Relaxed structures: Yb2FeS4

In Yb2FeS4, one Fe atom in 4 was replaced by Ni or Cu. All runs used one cell of 28 atoms, in which the atoms and the lattice relaxed.

Cu substituting for Fe in Yb2FeS4 (I41/amd), 1 in 4, spin-polarized, relaxed in PBEsol (doubtful: the run may have ended in a false, metastable or unconverged electronic or spin state):
{"group": "P-4m2", "cell": {"a": 7.531, "c": 10.659}, "sites": [["Cu", "1a", 0, 0, 0], ["Fe", "1c", 0.5, 0.5, 0.5], ["Fe", "2g", 0, 0.5, 0.7508], ["S", "4j", 0, 0.2492, 0.1254], ["S", "4j", 0, 0.2557, 0.6265], ["S", "4k", 0.2456, 0.5, 0.8716], ["S", "4k", 0.256, 0.5, 0.3781], ["Yb", "4j", 0, 0.2498, 0.3732], ["Yb", "4k", 0.2463, 0.5, 0.1247]]}
